Relaxed structures: Y6SbAs3Se2

In Y6SbAs3Se2, every Y atom was replaced by Sc or La. Each began in the structure of Y6SbAs3Se2, and the atoms and the lattice relaxed within its symmetry.

Y6SbAs3Se2 (C2), relaxed in vdW-DF2 (VASP):
{"group": "C2", "cell": {"a": 7.365, "b": 12.78, "c": 7.357, "beta": 109.33}, "sites": [["As", "2a", 0, 0.4146, 0], ["As", "2b", 0, 0.5852, 0.5], ["As", "2b", 0, 0.9178, 0.5], ["Sb", "2a", 0, 0.0857, 0], ["Se", "2a", 0, 0.7502, 0], ["Se", "2b", 0, 0.2476, 0.5], ["Y", "4c", 0.2407, 0.575, 0.255], ["Y", "4c", 0.2412, 0.4188, 0.7431], ["Y", "4c", 0.2416, 0.7556, 0.7436]]}

Y6SbAs3Se2 (C2), relaxed in r2SCAN+SOC (our DFT code):
{"group": "C2", "cell": {"a": 7.187, "b": 12.467, "c": 7.179, "beta": 109.35}, "sites": [["As", "2a", 0, 0.4146, 0], ["As", "2b", 0, 0.5852, 0.5], ["As", "2b", 0, 0.9181, 0.5], ["Sb", "2a", 0, 0.0855, 0], ["Se", "2a", 0, 0.7503, 0], ["Se", "2b", 0, 0.2472, 0.5], ["Y", "4c", 0.2408, 0.5762, 0.2547], ["Y", "4c", 0.2415, 0.4179, 0.7431], ["Y", "4c", 0.2418, 0.7555, 0.7435]]}

Y6SbAs3Se2 (C2), relaxed in HSE06 (our DFT code):
{"group": "C2", "cell": {"a": 7.169, "b": 12.43, "c": 7.159, "beta": 109.34}, "sites": [["As", "2a", 0, 0.4146, 0], ["As", "2b", 0, 0.5852, 0.5], ["As", "2b", 0, 0.9182, 0.5], ["Sb", "2a", 0, 0.0855, 0], ["Se", "2a", 0, 0.7503, 0], ["Se", "2b", 0, 0.2471, 0.5], ["Y", "4c", 0.2407, 0.5765, 0.2545], ["Y", "4c", 0.2416, 0.4176, 0.7431], ["Y", "4c", 0.2418, 0.7554, 0.7435]]}

Sc6SbAs3Se2 (C2), relaxed in PBEsol (our DFT code):
{"group": "C2", "cell": {"a": 6.704, "b": 11.628, "c": 6.698, "beta": 109.39}, "sites": [["As", "2a", 0, 0.4141, 0], ["As", "2b", 0, 0.5851, 0.5], ["As", "2b", 0, 0.9201, 0.5], ["Sb", "2a", 0, 0.0852, 0], ["Sc", "4c", 0.2375, 0.5768, 0.2539], ["Sc", "4c", 0.2393, 0.416, 0.7407], ["Sc", "4c", 0.2396, 0.7568, 0.7411], ["Se", "2a", 0, 0.7508, 0], ["Se", "2b", 0, 0.2456, 0.5]]}

Sc6SbAs3Se2 (C2), relaxed in vdW-DF2 (VASP):
{"group": "C2", "cell": {"a": 6.964, "b": 12.091, "c": 6.957, "beta": 109.37}, "sites": [["As", "2a", 0, 0.4144, 0], ["As", "2b", 0, 0.5853, 0.5], ["As", "2b", 0, 0.9185, 0.5], ["Sb", "2a", 0, 0.0856, 0], ["Sc", "4c", 0.2385, 0.574, 0.2551], ["Sc", "4c", 0.2393, 0.4185, 0.7414], ["Sc", "4c", 0.2399, 0.7568, 0.7422], ["Se", "2a", 0, 0.7503, 0], ["Se", "2b", 0, 0.2474, 0.5]]}

Sc6SbAs3Se2 (C2), relaxed in r2SCAN+SOC (our DFT code):
{"group": "C2", "cell": {"a": 6.783, "b": 11.774, "c": 6.778, "beta": 109.38}, "sites": [["As", "2a", 0, 0.4142, 0], ["As", "2b", 0, 0.5853, 0.5], ["As", "2b", 0, 0.9189, 0.5], ["Sb", "2a", 0, 0.0855, 0], ["Sc", "4c", 0.2385, 0.5753, 0.2546], ["Sc", "4c", 0.2396, 0.4175, 0.7413], ["Sc", "4c", 0.2401, 0.7566, 0.7419], ["Se", "2a", 0, 0.7504, 0], ["Se", "2b", 0, 0.2467, 0.5]]}

Sc6SbAs3Se2 (C2), relaxed in HSE06 (our DFT code):
{"group": "C2", "cell": {"a": 6.767, "b": 11.741, "c": 6.758, "beta": 109.35}, "sites": [["As", "2a", 0, 0.414, 0], ["As", "2b", 0, 0.5854, 0.5], ["As", "2b", 0, 0.9191, 0.5], ["Sb", "2a", 0, 0.0856, 0], ["Sc", "4c", 0.2382, 0.5755, 0.2543], ["Sc", "4c", 0.2397, 0.4174, 0.7414], ["Sc", "4c", 0.24, 0.7566, 0.7418], ["Se", "2a", 0, 0.7505, 0], ["Se", "2b", 0, 0.2465, 0.5]]}

La6SbAs3Se2 (C2), relaxed in PBEsol (our DFT code):
{"group": "C2", "cell": {"a": 7.523, "b": 13.028, "c": 7.514, "beta": 109.38}, "sites": [["As", "2a", 0, 0.0842, 0], ["As", "2a", 0, 0.4189, 0], ["As", "2b", 0, 0.9156, 0.5], ["La", "4c", 0.242, 0.0793, 0.7547], ["La", "4c", 0.2427, 0.9157, 0.2441], ["La", "4c", 0.243, 0.2549, 0.2445], ["Sb", "2b", 0, 0.5845, 0.5], ["Se", "2a", 0, 0.7469, 0], ["Se", "2b", 0, 0.2504, 0.5]]}

La6SbAs3Se2 (C2), relaxed in vdW-DF2 (VASP):
{"group": "C2", "cell": {"a": 7.825, "b": 13.557, "c": 7.819, "beta": 109.39}, "sites": [["As", "2a", 0, 0.4155, 0], ["As", "2b", 0, 0.5843, 0.5], ["As", "2b", 0, 0.9178, 0.5], ["La", "4c", 0.2425, 0.578, 0.2551], ["La", "4c", 0.2431, 0.7546, 0.745], ["La", "4c", 0.2431, 0.4172, 0.7444], ["Sb", "2a", 0, 0.0848, 0], ["Se", "2a", 0, 0.7503, 0], ["Se", "2b", 0, 0.2478, 0.5]]}

La6SbAs3Se2 (C2), relaxed in r2SCAN+SOC (our DFT code):
{"group": "C2", "cell": {"a": 7.628, "b": 13.223, "c": 7.624, "beta": 109.39}, "sites": [["As", "2a", 0, 0.4155, 0], ["As", "2b", 0, 0.5843, 0.5], ["As", "2b", 0, 0.9181, 0.5], ["La", "4c", 0.2423, 0.5781, 0.255], ["La", "4c", 0.2428, 0.4169, 0.7444], ["La", "4c", 0.2431, 0.7548, 0.7448], ["Sb", "2a", 0, 0.0848, 0], ["Se", "2a", 0, 0.7503, 0], ["Se", "2b", 0, 0.2475, 0.5]]}

La6SbAs3Se2 (C2), relaxed in HSE06 (our DFT code):
{"group": "C2", "cell": {"a": 7.602, "b": 13.176, "c": 7.594, "beta": 109.4}, "sites": [["As", "2a", 0, 0.4155, 0], ["As", "2b", 0, 0.5843, 0.5], ["As", "2b", 0, 0.9182, 0.5], ["La", "4c", 0.2423, 0.578, 0.2548], ["La", "4c", 0.2428, 0.417, 0.7444], ["La", "4c", 0.2431, 0.7547, 0.7449], ["Sb", "2a", 0, 0.0848, 0], ["Se", "2a", 0, 0.7503, 0], ["Se", "2b", 0, 0.2474, 0.5]]}

La6SbAs3Se2 (C2), held on the lattice of Y6SbAs3Se2, relaxed in r2SCAN (our DFT code):
{"group": "C2", "cell": {"a": 7.188, "b": 12.467, "c": 7.18, "beta": 109.35}, "sites": [["As", "2a", 0, 0.415, 0], ["As", "2b", 0, 0.5843, 0.5], ["As", "2b", 0, 0.9205, 0.5], ["La", "4c", 0.2408, 0.5805, 0.2533], ["La", "4c", 0.2425, 0.4144, 0.7434], ["La", "4c", 0.2427, 0.755, 0.7438], ["Sb", "2a", 0, 0.0843, 0], ["Se", "2a", 0, 0.751, 0], ["Se", "2b", 0, 0.2451, 0.5]]}

La6SbAs3Se2 (C2), held on the lattice of Y6SbAs3Se2, relaxed in PBEsol (our DFT code):
{"group": "C2", "cell": {"a": 7.098, "b": 12.304, "c": 7.089, "beta": 109.35}, "sites": [["As", "2a", 0, 0.4151, 0], ["As", "2b", 0, 0.5839, 0.5], ["As", "2b", 0, 0.9216, 0.5], ["La", "4c", 0.2402, 0.5814, 0.2527], ["La", "4c", 0.2422, 0.4133, 0.743], ["La", "4c", 0.2425, 0.7551, 0.7433], ["Sb", "2a", 0, 0.084, 0], ["Se", "2a", 0, 0.7512, 0], ["Se", "2b", 0, 0.2443, 0.5]]}

La6SbAs3Se2 (C2), held on the lattice of Y6SbAs3Se2, relaxed in vdW-DF2 (VASP):
{"group": "C2", "cell": {"a": 7.365, "b": 12.78, "c": 7.358, "beta": 109.33}, "sites": [["As", "2a", 0, 0.4148, 0], ["As", "2b", 0, 0.5845, 0.5], ["As", "2b", 0, 0.92, 0.5], ["La", "4c", 0.2406, 0.5801, 0.2532], ["La", "4c", 0.2425, 0.4151, 0.7434], ["La", "4c", 0.243, 0.7547, 0.7438], ["Sb", "2a", 0, 0.0844, 0], ["Se", "2a", 0, 0.7511, 0], ["Se", "2b", 0, 0.2455, 0.5]]}

La6SbAs3Se2 (C2), held on the lattice of Y6SbAs3Se2, relaxed in r2SCAN+SOC (our DFT code):
{"group": "C2", "cell": {"a": 7.186, "b": 12.467, "c": 7.18, "beta": 109.35}, "sites": [["As", "2a", 0, 0.415, 0], ["As", "2b", 0, 0.5843, 0.5], ["As", "2b", 0, 0.9205, 0.5], ["La", "4c", 0.2408, 0.5806, 0.2533], ["La", "4c", 0.2425, 0.4143, 0.7434], ["La", "4c", 0.2427, 0.755, 0.7438], ["Sb", "2a", 0, 0.0843, 0], ["Se", "2a", 0, 0.751, 0], ["Se", "2b", 0, 0.2451, 0.5]]}

La6SbAs3Se2 (C2), held on the lattice of Y6SbAs3Se2, relaxed in HSE06 (our DFT code):
{"group": "C2", "cell": {"a": 7.169, "b": 12.43, "c": 7.159, "beta": 109.34}, "sites": [["As", "2a", 0, 0.4151, 0], ["As", "2b", 0, 0.5842, 0.5], ["As", "2b", 0, 0.9206, 0.5], ["La", "4c", 0.2409, 0.5806, 0.2531], ["La", "4c", 0.2426, 0.4144, 0.7434], ["La", "4c", 0.2428, 0.7549, 0.7438], ["Sb", "2a", 0, 0.0842, 0], ["Se", "2a", 0, 0.751, 0], ["Se", "2b", 0, 0.2451, 0.5]]}
